Monoclinic BiSb3STe5 from first principles

The starting structure is that of Sb2Te3 (R-3m), with 1/6 of the Te replaced by S and 1/4 of the Sb replaced by Bi in one ordered arrangement.

Our DFT code relaxed the cell in r2SCAN+D3(BJ), with our DFT code's soft PAW datasets, plane waves to 500 eV, Gaussian smearing of 0.02 eV. That geometry also served for the hybrid HSE06+D3(BJ) (VASP). A copy was also relaxed with rVV10 (our DFT code).

Computing times, on virtual CPUs of a shared Intel Xeon server
Method | k-points | One run
r2SCAN+D3(BJ) (our DFT code) | 4×6×3 | 3.3 min on 2 CPUs
rVV10 (our DFT code) | 4×6×3 | 2.1 min on 2 CPUs
TM (VASP) | 4×6×3 | not given
r2SCAN+rVV10 (our DFT code) | 4×6×3 | 2.9 min on 1 CPU
HISS+SOC (our DFT code) | 2×3×2 | 11 min on 4 CPUs
HSE06+D3(BJ) (VASP) | 2×3×2 | not given
One run is the wall time to compute the 10-atom cell from scratch, at fixed geometry with those k-points, plus any analysis of its bands, orbitals and charges, which differs between methods.

Spin-orbit coupling is left out of the properties listed below, though the crystal holds Bi, Sb and Te. The formation energy's elemental references include the S8 molecule.

Property | Method and value
Band gap (eV) | r2SCAN+D3(BJ) gives 0.36, HSE06+D3(BJ) gives 0.52, rVV10 gives 0.08
Formation energy (eV/atom) | r2SCAN+D3(BJ) gives −0.195, rVV10 gives −0.184
Volume per atom (Å³) | r2SCAN+D3(BJ) gives 32.06, rVV10 gives 33.23
Bulk modulus (GPa) | rVV10 gives 31
Harmonic-mean electron mass (m_e) | r2SCAN+D3(BJ) gives 0.115

In r2SCAN+D3(BJ) the gap is direct.

At 0 K, r2SCAN+D3(BJ) finds no imaginary vibration at the zone centre.

data_BiSb3STe5
_symmetry_space_group_name_H-M 'Pm'
_symmetry_Int_Tables_number 6
_cell_length_a 7.346
_cell_length_b 4.237
_cell_length_c 10.558
_cell_angle_alpha 90
_cell_angle_beta 102.72
_cell_angle_gamma 90
loop_
_atom_site_label
_atom_site_fract_x
_atom_site_fract_y
_atom_site_fract_z
S1 0.0211 0 0.0125
Sb1 0.5989 0 0.7998
Sb2 0.3773 0 0.1773
Sb3 0.906 0.5 0.1847
Te1 0.782 0 0.3405
Te2 0.2175 0 0.6595
Te3 0.2822 0.5 0.3534
Te4 0.7123 0.5 0.6364
Te5 0.5056 0.5 0.9984
Bi1 0.0972 0.5 0.8375